Monoclinic SrV2F8 from first principles

The starting structure is that of BaEr2F8 (C2/m), with Er replaced by V, and Ba replaced by Sr.

VASP relaxed the atoms and the lattice in PBE+U, with PBE PAW potentials (F, V_pv, Sr_sv), a 520 eV cutoff, Gaussian smearing of 0.05 eV, U = 3.25 eV on V d and 4×4×6 k-points along the computed cell's own vectors. r2SCAN was run once at that geometry, with no U, from the same starting spins. The spins are collinear and spin–orbit coupling is left out, so no moment has an orbital part. An atom's moment is the part within a sphere round it, so the atoms' moments needn't add up to the cell's. In a test, such moments on V to Ni lay typically 0.2 to 0.4 μB from measured ordered moments. In a test, a search of spin orders like the one below ended with antiparallel spins for three in four known antiferromagnets, and with parallel ones for seven in eight ferromagnets.

Computing times, on virtual CPUs of a shared Intel Xeon server
Method | k-points | Work | Runs | Total CPU time
PBE+U (VASP) | 4×4×6 | 1 cell of 11 atoms, relaxed | 6 | 3.3 h
r2SCAN (VASP) | 4×4×6 | 1 cell of 11 atoms, fixed geometry | 1 | 37 min
A total includes any relaxation, mostly from another method's geometry, and further runs for band edges, spin states, other properties or references, whose cells and meshes can differ.

The PBE+U formation energy is against the pure elements, each relaxed by the same method but with no U on V. It includes the fitted corrections of Wang et al. (2021) that the Materials Project uses: −0.462 eV for each F and −1.700 eV for each V. In a test on known compounds, such values lay typically 0.05 eV per atom from measured enthalpies, and over 0.18 in one case of ten. It doesn't show whether the crystal is stable against other compounds.

The crystal is monoclinic, C2/m (No. 12), with a = 6.491 Å, b = 9.813 Å, c = 4.032 Å, β = 97.8°. These and the sites are of the conventional cell, and the computed one has 11 atoms.

Element | Site | Position | Spin moment in PBE+U (μB) | Spin moment in r2SCAN (μB)
F | 4g | 0, 0.2713, 0 | 0.00 | 0.00
F | 4i | 0.3876, 0, 0.2415 | −0.01 | 0.00
F | 8j | 0.1880, 0.1436, 0.5835 | 0.00 | 0.00
V | 4h | 0, 0.3264, 1/2 | 1.92 | 1.89
Sr | 2a | 0, 0, 0 | 0.00 | 0.00

Property | Method and value
Net spin moment of the 11-atom cell | PBE+U gives 4.00 μB, r2SCAN gives 4.00 μB
Formation energy | PBE+U gives −3.404 eV/atom
Volume | PBE+U gives 11.57 Å³ per atom

In PBE+U the state given has parallel spins, and a gap at the computed k-points. Its spins started with sizes of 3 μB on V. The crystal was first relaxed from a start with parallel spins, and two other patterns of signs were then tried at that geometry. The first state is the one given. The nearest other had antiparallel spins that cancel, and lay 3 meV per atom of V above it. So small a difference leaves the true order open. The relaxation kept the symmetry of the atoms and their starting spins. Any distortions of under 0.02 Å were then averaged out.